Relaxed structures: Mg3CdZn2Se6

In Mg3CdZn2Se6, one Se atom in 18 (site 2 of 6) was replaced by P or Cl. All runs used one cell of 36 atoms, in which the atoms and the lattice relaxed.

Mg3CdZn2Se6 (Cm), relaxed in r2SCAN (our DFT code):
{"group": "Cm", "cell": {"a": 15.391, "b": 4.156, "c": 9.908, "beta": 105.15}, "sites": [["Cd", "2a", 0.111, 0.5, 0.7245], ["Mg", "2a", 0.0545, 0.5, 0.1146], ["Mg", "2a", 0.2234, 0, 0.4393], ["Mg", "2a", 0.3856, 0.5, 0.7797], ["Se", "2a", 0.0048, 0, 0.6406], ["Se", "2a", 0.0668, 0, 0.2678], ["Se", "2a", 0.1885, 0.5, 0.9993], ["Se", "2a", 0.2383, 0.5, 0.5912], ["Se", "2a", 0.3521, 0, 0.3147], ["Se", "2a", 0.4004, 0, 0.9345], ["Zn", "2a", 0.2814, 0, 0.0603], ["Zn", "2a", 0.4432, 0.5, 0.3837]]}

Mg3CdZn2Se6 (Cm), relaxed in PBEsol (our DFT code):
{"group": "Cm", "cell": {"a": 15.329, "b": 4.138, "c": 9.866, "beta": 105.2}, "sites": [["Cd", "2a", 0.1108, 0.5, 0.7246], ["Mg", "2a", 0.0547, 0.5, 0.1142], ["Mg", "2a", 0.2236, 0, 0.4391], ["Mg", "2a", 0.3857, 0.5, 0.7798], ["Se", "2a", 0.0053, 0, 0.6404], ["Se", "2a", 0.0664, 0, 0.2682], ["Se", "2a", 0.189, 0.5, 0.9984], ["Se", "2a", 0.2376, 0.5, 0.5918], ["Se", "2a", 0.3526, 0, 0.3144], ["Se", "2a", 0.4, 0, 0.9352], ["Zn", "2a", 0.2812, 0, 0.0602], ["Zn", "2a", 0.4431, 0.5, 0.3837]]}

Mg3CdZn2Se6 (Cm), relaxed in BEEF-vdW (VASP):
{"group": "Cm", "cell": {"a": 15.626, "b": 4.22, "c": 10.055, "beta": 105.19}, "sites": [["Cd", "2a", 0.1115, 0.5, 0.7238], ["Mg", "2a", 0.0539, 0.5, 0.1146], ["Mg", "2a", 0.2235, 0, 0.4395], ["Mg", "2a", 0.3856, 0.5, 0.78], ["Se", "2a", 0.0044, 0, 0.6417], ["Se", "2a", 0.0676, 0, 0.267], ["Se", "2a", 0.1873, 0.5, 0.9998], ["Se", "2a", 0.2393, 0.5, 0.5904], ["Se", "2a", 0.3515, 0, 0.3154], ["Se", "2a", 0.4007, 0, 0.9338], ["Zn", "2a", 0.2811, 0, 0.0602], ["Zn", "2a", 0.4435, 0.5, 0.3837]]}

P substituting for Se (site 2 of 6) in Mg3CdZn2Se6 (Cm), 1 in 18, spin-polarized, relaxed in r2SCAN (our DFT code):
36
Lattice="-7.6916 6.195 -0.0142 7.6916 6.195 0.0142 2.6605 0 -9.5948" pbc="T T T"
Se 5.536 6.195 -9.588
Zn 6.823 4.137 -9.011
Zn -0.877 6.195 -9.022
Zn 6.823 8.253 -9.011
Mg 3.193 2.063 -8.488
Mg 3.177 6.195 -8.498
Mg 3.193 10.327 -8.488
Se 2.964 4.133 -7.016
Se -4.714 6.195 -7.022
Se 2.964 8.257 -7.016
Se -0.439 2.073 -6.59
Se -0.466 6.195 -6.582
Se -0.439 10.317 -6.59
Zn 0.771 4.141 -5.895
Zn 8.459 6.195 -5.899
Zn 0.771 8.249 -5.895
Mg 4.951 4.184 -5.396
Mg -2.759 6.195 -5.376
Mg 4.951 8.206 -5.396
Se -2.947 4.1 -3.93
P 4.76 6.195 -3.914
Se -2.947 8.29 -3.93
Se -6.678 6.195 -3.464
Se 1.029 4.168 -3.437
Se 1.029 8.222 -3.437
Cd 2.615 6.195 -2.678
Cd 2.433 2.081 -2.649
Cd 2.433 10.309 -2.649
Mg -1.175 4.13 -2.116
Mg 6.483 6.195 -2.109
Mg -1.175 8.26 -2.116
Se -1.364 2.067 -0.62
Se -1.381 6.195 -0.628
Se -1.364 10.323 -0.62
Se -4.807 4.127 -0.026
Se -4.807 8.263 -0.026

P substituting for Se (site 2 of 6) in Mg3CdZn2Se6 (Cm), 1 in 18, spin-polarized, relaxed in PBEsol (our DFT code):
36
Lattice="-7.6595 6.1678 -0.0053 7.6595 6.1678 0.0053 2.6605 0 -9.5479" pbc="T T T"
Zn 6.802 4.118 -8.975
Zn -0.865 6.168 -8.977
Zn 6.802 8.217 -8.975
Mg 3.195 2.054 -8.452
Mg 3.183 6.168 -8.451
Mg 3.195 10.281 -8.452
Se 2.958 4.112 -6.972
Se -4.697 6.168 -6.979
Se 2.958 8.224 -6.972
Se -0.421 2.066 -6.56
Se -0.446 6.168 -6.552
Se -0.421 10.269 -6.56
Zn 0.778 4.121 -5.866
Zn 8.427 6.168 -5.881
Zn 0.778 8.214 -5.866
Mg 4.946 4.161 -5.357
Mg -2.736 6.168 -5.351
Mg 4.946 8.175 -5.357
Se -2.948 4.093 -3.896
P 4.733 6.168 -3.91
Se -2.948 8.243 -3.896
Se 1.036 4.155 -3.422
Se -6.645 6.168 -3.442
Se 1.036 8.181 -3.422
Cd 2.615 6.168 -2.672
Cd 2.417 2.072 -2.639
Cd 2.417 10.263 -2.639
Mg -1.168 4.114 -2.101
Mg 6.447 6.168 -2.115
Mg -1.168 8.222 -2.101
Se -1.369 2.057 -0.612
Se -1.38 6.168 -0.61
Se -1.369 10.279 -0.612
Se -4.779 4.109 -0.03
Se 2.872 6.168 -0.007
Se -4.779 8.226 -0.03

P substituting for Se (site 2 of 6) in Mg3CdZn2Se6 (Cm), 1 in 18, spin-polarized, relaxed in BEEF-vdW (VASP):
36
Lattice="-7.7138 6.3489 0.0005 7.7138 6.3489 -0.0005 2.6868 0 -9.7596" pbc="T T T"
Se 5.601 6.349 -9.718
Zn 6.854 4.198 -9.159
Zn -0.853 6.349 -9.169
Zn 6.854 8.5 -9.159
Mg 3.199 2.107 -8.632
Mg 3.215 6.349 -8.617
Mg 3.199 10.591 -8.632
Se 3.031 4.224 -7.164
Se -4.721 6.349 -7.153
Se 3.031 8.474 -7.164
Se -0.439 2.153 -6.686
Se -0.441 6.349 -6.689
Se -0.439 10.545 -6.686
Zn 0.821 4.248 -6
Zn 8.456 6.349 -6.04
Zn 0.821 8.449 -6
Mg -2.751 6.349 -5.47
Mg 4.973 4.219 -5.435
Mg 4.973 8.479 -5.435
P 4.818 6.349 -4.137
Se -2.944 4.264 -3.989
Se -2.944 8.434 -3.989
Se 1.092 4.301 -3.492
Se 8.59 6.349 -3.513
Se 1.092 8.397 -3.492
Cd 2.401 2.096 -2.714
Cd 2.401 10.602 -2.714
Cd 2.711 6.349 -2.648
Mg -1.151 4.261 -2.156
Mg -1.151 8.436 -2.156
Mg 6.367 6.349 -2.091
Se -1.37 2.145 -0.66
Se -1.37 10.552 -0.66
Se -1.345 6.349 -0.642
Se -4.845 4.25 -0.026
Se -4.845 8.448 -0.026

Cl substituting for Se (site 2 of 6) in Mg3CdZn2Se6 (Cm), 1 in 18, relaxed in r2SCAN (our DFT code):
36
Lattice="-7.7057 6.2296 -0.0263 7.7057 6.2296 0.0263 2.6506 0 -9.6209" pbc="T T T"
Se 5.562 6.23 -9.435
Zn -0.899 6.23 -9.05
Zn 6.813 4.142 -9.003
Zn 6.813 8.317 -9.003
Mg 3.168 2.08 -8.533
Mg 3.157 6.23 -8.487
Mg 3.168 10.379 -8.533
Se -4.728 6.23 -7.077
Se 2.95 4.151 -7.022
Se 2.95 8.308 -7.022
Se -0.429 2.084 -6.602
Se -0.483 6.23 -6.608
Se -0.429 10.375 -6.602
Zn 0.735 4.167 -5.905
Zn 8.485 6.23 -5.909
Zn 0.735 8.292 -5.905
Mg 4.968 4.094 -5.477
Mg 4.968 8.365 -5.477
Mg -2.782 6.23 -5.397
Cl 4.995 6.23 -4.135
Se -2.969 4.123 -3.943
Se -2.969 8.336 -3.943
Se 1.021 4.167 -3.47
Se -6.677 6.23 -3.494
Se 1.021 8.292 -3.47
Cd 2.414 2.104 -2.629
Cd 2.414 10.356 -2.629
Cd 2.417 6.23 -2.463
Mg -1.171 4.159 -2.14
Mg 6.555 6.23 -2.111
Mg -1.171 8.3 -2.14
Se -1.394 2.068 -0.665
Se -1.394 10.392 -0.665
Se -1.372 6.23 -0.632
Se -4.814 4.153 -0.024
Se -4.814 8.306 -0.024

Cl substituting for Se (site 2 of 6) in Mg3CdZn2Se6 (Cm), 1 in 18, relaxed in PBEsol (our DFT code):
36
Lattice="-7.6598 6.2216 -0.0574 7.6598 6.2216 0.0574 2.5958 0 -9.5708" pbc="T T T"
Se 5.544 6.222 -9.455
Zn -0.916 6.222 -9.023
Zn 6.745 4.126 -8.939
Zn 6.745 8.317 -8.939
Mg 3.141 2.076 -8.484
Mg 3.144 6.222 -8.468
Mg 3.141 10.367 -8.484
Se -4.724 6.222 -7.064
Se 2.919 4.156 -6.992
Se 2.919 8.287 -6.992
Se -0.461 2.068 -6.578
Se -0.482 6.222 -6.598
Se -0.461 10.375 -6.578
Zn 0.702 4.153 -5.917
Zn 8.405 6.222 -5.86
Zn 0.702 8.29 -5.917
Mg 4.897 4.118 -5.395
Mg -2.778 6.222 -5.392
Mg 4.897 8.325 -5.395
Cl 4.802 6.222 -3.96
Se -2.967 4.122 -3.93
Se -2.967 8.321 -3.93
Se 1.03 4.126 -3.488
Se -6.653 6.222 -3.521
Se 1.03 8.317 -3.488
Cd 2.387 2.07 -2.593
Cd 2.387 10.373 -2.593
Cd 2.145 6.222 -2.388
Mg -1.16 4.148 -2.141
Mg 6.505 6.222 -2.055
Mg -1.16 8.295 -2.141
Se -1.368 2.074 -0.653
Se -1.368 10.369 -0.653
Se -1.342 6.222 -0.643
Se -4.749 4.154 -0.053
Se -4.749 8.289 -0.053

Cl substituting for Se (site 2 of 6) in Mg3CdZn2Se6 (Cm), 1 in 18, relaxed in BEEF-vdW (VASP):
36
Lattice="-7.8245 6.3472 -0.0486 7.8245 6.3472 0.0486 2.6641 0 -9.7646" pbc="T T T"
Se 5.627 6.347 -9.633
Zn -0.93 6.347 -9.197
Zn 6.894 4.223 -9.129
Zn 6.894 8.471 -9.129
Mg 3.206 2.121 -8.65
Mg 3.196 6.347 -8.63
Mg 3.206 10.574 -8.65
Se -4.798 6.347 -7.209
Se 3.007 4.24 -7.14
Se 3.007 8.455 -7.14
Se -0.48 2.105 -6.702
Se -0.507 6.347 -6.715
Se -0.48 10.589 -6.702
Zn 0.725 4.234 -6.027
Zn 8.609 6.347 -5.975
Zn 0.725 8.461 -6.027
Mg 5.016 4.183 -5.521
Mg -2.832 6.347 -5.495
Mg 5.016 8.512 -5.521
Cl 5 6.347 -4.094
Se -3.001 4.206 -4.022
Se -3.001 8.489 -4.022
Se -6.791 6.347 -3.563
Se 1.018 4.205 -3.54
Se 1.018 8.489 -3.54
Cd 2.459 2.128 -2.655
Cd 2.459 10.567 -2.655
Cd 2.233 6.347 -2.468
Mg -1.197 4.229 -2.176
Mg -1.197 8.466 -2.176
Mg 6.683 6.347 -2.097
Se -1.384 2.11 -0.677
Se -1.365 6.347 -0.666
Se -1.384 10.585 -0.677
Se -4.885 4.232 -0.031
Se -4.885 8.463 -0.031
